Relaxed structures: SiO2

Biaxial strain was applied to SiO2 in the (001) plane. Positive strain is tensile. The atoms and the rest of the lattice relaxed, so that the only stress is the imposed one.

SiO2 (P1), -2% biaxial strain in the (001) plane, relaxed in PBEsol (VASP):
12
Lattice="4.8394 0.0007 0.0121 -1.5138 -3.4187 -6.1809 -1.5148 6.8008 0.0459" pbc="T T T"
O 0.612 1.167 -6.082
O 3.104 -3.188 -5.815
O 1.191 -1.414 -5.681
Si 0.035 -0.287 -5.6
Si 1.173 2.263 -4.995
O 2.431 1.627 -4.226
O -0.451 -0.106 -4.043
O 0.021 2.517 -3.863
Si -1.028 1.324 -3.474
O 3.571 1.229 -1.874
O 0.305 2.707 -0.369
Si 4.006 1.551 -0.349

SiO2 (P1), -1% biaxial strain in the (001) plane, relaxed in PBEsol (VASP):
12
Lattice="4.8888 0.0007 0.0094 -1.5255 -3.4287 -6.1131 -1.5303 6.8702 0.0198" pbc="T T T"
O 0.616 1.171 -6.04
O 3.084 -3.227 -5.793
O 1.243 -1.377 -5.573
Si 0.052 -0.282 -5.532
Si 1.184 2.292 -4.981
O 2.486 1.698 -4.246
O -0.468 -0.068 -3.989
O 0.046 2.54 -3.833
Si -1.043 1.377 -3.459
O 3.564 1.312 -1.866
O 0.345 2.671 -0.359
Si 4.042 1.569 -0.341

SiO2 (P1), +1% biaxial strain in the (001) plane, relaxed in PBEsol (VASP):
12
Lattice="4.9875 0.0008 -0.0091 -1.5332 -3.453 -5.9637 -1.5612 7.009 -0.0254" pbc="T T T"
O 0.643 1.176 -5.947
O 3.05 -3.3 -5.734
O 1.355 -1.309 -5.374
Si 0.102 -0.274 -5.391
Si 1.217 2.348 -4.942
O 2.593 1.834 -4.268
O -0.483 0.008 -3.883
O 0.095 2.586 -3.773
Si -1.059 1.48 -3.422
O 3.586 1.467 -1.856
Si 4.117 1.601 -0.331
O 0.417 2.595 -0.327

SiO2 (P1), +2% biaxial strain in the (001) plane, relaxed in PBEsol (VASP):
12
Lattice="5.0369 0.0008 -0.0241 -1.5305 -3.473 -5.8925 -1.5767 7.0785 -0.0378" pbc="T T T"
O 0.664 1.179 -5.902
O 3.045 -3.334 -5.695
O 1.411 -1.282 -5.296
Si 0.132 -0.272 -5.329
Si 1.236 2.372 -4.917
O 2.639 1.885 -4.267
O -0.482 0.041 -3.837
O 0.113 2.605 -3.747
Si -1.063 1.519 -3.402
O 3.617 1.525 -1.854
Si 4.159 1.617 -0.328
O 0.448 2.564 -0.308

SiO2 (P1), +2% biaxial strain in the (001) plane, other dimensions held, relaxed in PBEsol (VASP):
12
Lattice="5.0369 0.0008 0.0006 -1.5603 -3.5105 -6.0423 -1.5767 7.0784 -0.0018" pbc="T T T"
O 0.661 1.164 -5.978
O 3.041 -3.351 -5.781
O 1.348 -1.331 -5.483
Si 0.09 -0.293 -5.455
Si 1.219 2.349 -4.971
O 2.596 1.855 -4.263
O -0.514 0.006 -3.952
O 0.075 2.578 -3.823
Si -1.081 1.476 -3.46
O 3.677 1.458 -1.867
Si 4.163 1.614 -0.323
O 0.42 2.611 -0.292
